CoPd2NiGe8 (C2)

This crystal was modelled from Co3NiGe8 (C2; itself made from CoGe2 by substitution) by replacing 66.7% of the Co by Pd in an ordered pattern.

How was it computed?
Structure relaxed by r2SCAN in the program VASP. Relaxed separately: PBEsol (Quantum ESPRESSO) and the machine-learned potential PET-OMat-S.

Computing times, on virtual CPUs of a shared Intel Xeon server
Method | k-points | One run
r2SCAN (VASP) | 6×6×6 | not given
r2SCAN (GPAW) | 6×6×6 | 7 min on 8 CPUs
PBEsol (Quantum ESPRESSO) | 6×6×6 | not given
PET-OMat-S | n/a | under 1 s on 1 CPU
One run is the wall time to compute the 12-atom cell from scratch, at fixed geometry with those k-points, plus any analysis of its bands, orbitals and charges, which differs between methods.

The properties listed below are for a state with no moment on Co or Ni. The density of states is a broadened average over interpolated bands, and can be 20% or more from the value at the Fermi level itself.

Where are the atoms?
data_CoPd2NiGe8
_symmetry_space_group_name_H-M 'C2'
_symmetry_Int_Tables_number 5
_cell_length_a 5.884
_cell_length_b 11.181
_cell_length_c 5.81
_cell_angle_alpha 90
_cell_angle_beta 90.12
_cell_angle_gamma 90
loop_
_atom_site_label
_atom_site_fract_x
_atom_site_fract_y
_atom_site_fract_z
Pd1 0 0.6226 0
Co1 0 0.3862 0
Pd2 0 0.8817 0.5
Ni1 0 0.1154 0.5
Ge1 0.1497 0.498 0.6566
Ge2 0.3427 0.4962 0.148
Ge3 0.2346 0.2518 0.2492
Ge4 0.2246 0.2511 0.7519

What does the calculation predict?
Formation energy (eV/atom): r2SCAN gives −0.091, PBEsol gives −0.236, PET-OMat-S gives −0.174
Volume per atom (Å³): r2SCAN gives 15.93, PBEsol gives 15.70, PET-OMat-S gives 16.44
Bulk modulus (GPa): PET-OMat-S gives 106
Density of states within 0.4 eV of E_F (states/eV per atom): r2SCAN gives 0.34, PBEsol gives 0.36

It has no band gap in r2SCAN.

What is known of its stability?
At 0 K, PET-OMat-S finds no imaginary vibration at the zone centre. Its r2SCAN energy of mixing from Co3NiGe8 and Pd3NiGe8 in the C2 structure is +20 meV/atom.